Computed properties of ZnSnCO (P3m1)

ZnSnCO was derived from MnGeCO (P3m1; itself made from GaN by substitution) by replacing Mn by Zn, then replacing Ge by Sn.

The geometry is from PBEsol (Quantum ESPRESSO, 60 Ry cutoff) under symmetry constraints. Single-point runs followed with r2SCAN (VASP). Values from the machine-learned potential MACE-MPA-0 and LDA (VASP) follow a separate relaxation.

Computing times, on virtual CPUs of a shared server
Method | k-points | One run
PBEsol (Quantum ESPRESSO) | 14×14×8 | 3.5 min on 2 CPUs
LDA (VASP) | 14×14×8 | not given
r2SCAN (VASP) | 14×14×8 | not given
MACE-MPA-0 | n/a | under 1 s on 1 CPU
One run is the wall time to compute the 4-atom cell from scratch, at fixed geometry with those k-points, plus any analysis of its bands, orbitals and charges, which differs between methods.

A machine-learned potential finds that this structure, once disturbed, distorts and gains at least 66 meV per atom. The density of states is a broadened average over interpolated bands, and can be 20% or more from the value at the Fermi level itself. In a related crystal, the mean Fermi velocity still moved on a denser k-mesh. The formation energy's elemental references include diamond-cubic C. The Fermi velocity is from interpolated bands, which at times puts it 10 to 20% too low.

The crystal is trigonal (P3m1). Its primitive cell in extended XYZ format, in Å:
4
Lattice="3.4985 0 0 -1.7493 3.0298 0 0 0 5.4729" pbc="T T T"
C 0 0 4.938
O 1.749 1.01 2.015
Zn 1.749 1.01 5.275
Sn 0 0 2.823

Property | PBEsol | MACE-MPA-0 | r2SCAN | LDA
Formation energy (eV/atom) | 0.155 | 0.040 | n/a | 0.057
Volume per atom (Å³) | 14.50 | 16.14 | n/a | 14.07
Bulk modulus (GPa) | n/a | 60 | n/a | n/a
Density of states at E_F (states/eV per atom) | 0.31 | n/a | 0.27 | 0.31
Mean Fermi velocity (10⁵ m/s) | 4.6 | n/a | 5.0 | 4.7

It has no band gap in PBEsol.

At 0 K, MACE-MPA-0 finds no imaginary vibration in a supercell of 32 atoms. In PBEsol it is unstable against its elements.